Cu2ZnTiS2Se2 (P1)

Cu2ZnTiS2Se2 was derived from Cu2HgSnS2Se2 (C2) by replacing Hg by Zn, then rearranging the Cu and Zn atoms into a pattern of space group P1, then replacing Sn by Ti.

Method
The geometry is from r2SCAN (VASP, 500 eV cutoff). Values from PBEsol (VASP) and the machine-learned potential PET-OMat-S follow a separate relaxation.

Computing times, on virtual CPUs of a shared AMD EPYC server
Method | k-points | One run
r2SCAN (VASP) | 8×8×7 | 8 min on 16 CPUs
PBEsol (VASP) | 8×8×7 | 3.6 min on 8 CPUs
PET-OMat-S | n/a | under 1 s on 1 CPU
One run is the wall time to compute the 8-atom cell from scratch, at fixed geometry with those k-points, plus any analysis of its bands, orbitals and charges, which differs between methods.

The formation energy's elemental references include the S8 molecule.

Properties
Method | Band gap (eV) | Formation energy (eV/atom) | Volume per atom (Å³) | Bulk modulus (GPa)
r2SCAN | 0.85 | −0.816 | 20.34 | n/a
PBEsol | 0.64 | −0.658 | 19.86 | n/a
PET-OMat-S | n/a | −0.670 | 20.81 | 70

In r2SCAN the gap is indirect; the valence edge is mainly Cu d and Se p; the conduction edge is mainly Ti d.

Stability
At 0 K, PET-OMat-S finds no imaginary vibration in a supercell of 64 atoms.

Structure
{"space_group": "P1 (No. 1)", "abc_angstrom": [5.459, 5.464, 6.676], "angles": [65.93, 65.96, 89.99], "sites": [["S", "1a", 0.8699, 0.3799, 0.7499], ["S", "1a", 0.6234, 0.6265, 0.2514], ["Zn", "1a", 0.2451, 0.2656, 0.4999], ["Cu", "1a", 0.7468, 0.728, 0.5], ["Se", "1a", 0.3744, 0.8718, 0.7537], ["Se", "1a", 0.1205, 0.1238, 0.245], ["Ti", "1a", 0.979, 0.5028, 0.9998], ["Cu", "1a", 0.528, 0.0016, 0.0003]]}